Crystal record: La2MnSiO6 (P4/mmm)

La2MnSiO6 was derived from La2CoSiO6 (P4/mmm; itself made from LaAlO3 by substitution) by replacing Co by Mn.

PBEsol: plane-wave DFT (VASP), gave the structure
MACE-MPA-0: machine-learned potential, relaxed for itself

Computing times, on virtual CPUs of a shared server
Method | k-points | One run
PBEsol (VASP) | 8×8×4 | 3.9 min on 4 CPUs
MACE-MPA-0 | n/a | under 1 s on 1 CPU
One run is the wall time to compute the 10-atom cell from scratch, at fixed geometry with those k-points, plus any analysis of its bands, orbitals and charges, which differs between methods.

A machine-learned potential finds that this structure, once disturbed, distorts and gains at least 179 meV per atom. The density of states is a broadened average over interpolated bands, and can be 20% or more from the value at the Fermi level itself. PBEsol often misses the gap of magnetic compounds like this one. The formation energy's elemental references include antiferromagnetic fcc Mn. Bulk La2MnSiO6 was computed with parallel spins. At its relaxed geometry under PBEsol, one antiparallel start ends about 255 meV per magnetic atom higher, and no other order was tried.

The crystal is tetragonal (P4/mmm). Its primitive cell in extended XYZ format, in Å:
10
Lattice="3.7439 0 0 0 3.7439 0 0 0 7.8436" pbc="T T T"
O 1.872 0 0
O 0 1.872 0
O 0 0 1.713
O 1.872 0 3.922
O 0 1.872 3.922
O 0 0 6.131
Si 0 0 0
Mn 0 0 3.922
La 1.872 1.872 2.039
La 1.872 1.872 5.805

At 0 K, MACE-MPA-0 finds it unstable, with imaginary vibration at the zone centre (down to 284i cm⁻¹).

Property | PBEsol | MACE-MPA-0
Formation energy (eV/atom) | −2.862 | n/a
Spin moment per atom (μB) | 0.33 | n/a
Volume per atom (Å³) | 10.99 | 11.77
Bulk modulus (GPa) | n/a | 159
Density of states at E_F (states/eV per atom) | 0.21 | n/a

It has no band gap in PBEsol, and the states at the Fermi level are mainly Mn d.